Computed properties of B6N2P2SbAs (P1)

B6N2P2SbAs was derived from Al3NPSb (Cm; itself made from AlP by substitution) by replacing 50% of the Sb by As in an ordered pattern, then replacing Al by B.

r2SCAN: meta-GGA DFT (our DFT code), gave the structure
HSE06: hybrid DFT (our DFT code), relaxed for itself
PBEsol: plane-wave DFT (our DFT code), relaxed for itself

Computing times, on virtual CPUs of a shared AMD EPYC server
Method | k-points | One run
r2SCAN (our DFT code) | 5×6×6 | 1.8 min on 1 CPU
PBEsol (our DFT code) | 5×6×6 | 72 s on 1 CPU
r2SCAN+SOC (our DFT code) | 5×6×6 | 2.1 min on 2 CPUs
r2SCAN-L (VASP) | 5×6×6 | not given
HSE12s (VASP) | 3×3×3 | not given
HSE06 (our DFT code) | 5×6×6 | 85 s on 4 CPUs
One run is the wall time to compute the 12-atom cell from scratch, at fixed geometry with those k-points, plus any analysis of its bands, orbitals and charges, which differs between methods.

Spin-orbit coupling is left out of the properties listed below, though the crystal holds Sb. The formation energy's elemental references include orthorhombic P.

The crystal is triclinic (P1). Its primitive cell in POSCAR format:
B6N2P2SbAs
1.0
-1.8621 3.0755 3.9307
1.9987 3.6887 -4.3499
-5.1974 -1.8007 0.1717
N B P As Sb
2 6 2 1 1
Direct
0.3427 0.0427 0.0111
0.8426 0.547 0.9932
0.0917 0.0815 0.0326
0.5875 0.5788 0.0121
0.9826 0.6165 0.2567
0.4813 0.1316 0.2832
0.4493 0.8537 0.7141
0.9698 0.3771 0.7071
0.3716 0.7903 0.3322
0.8775 0.3002 0.3337
0.3757 0.4664 0.6653
0.8776 0.9642 0.6588

Property | r2SCAN | HSE06 | PBEsol
Band gap (eV) | 0.95 | 1.41 | 0.62
Formation energy (eV/atom) | −0.167 | −0.148 | −0.154
Volume per atom (Å³) | 11.92 | 11.81 | 11.76
Bulk modulus (GPa) | n/a | n/a | 145
Harmonic-mean electron mass (m_e) | 0.440 | 0.432 | 0.439
Harmonic-mean hole mass (m_e) | n/a | n/a | 0.44

In r2SCAN the gap is indirect.

At 0 K, r2SCAN finds no imaginary vibration at the zone centre.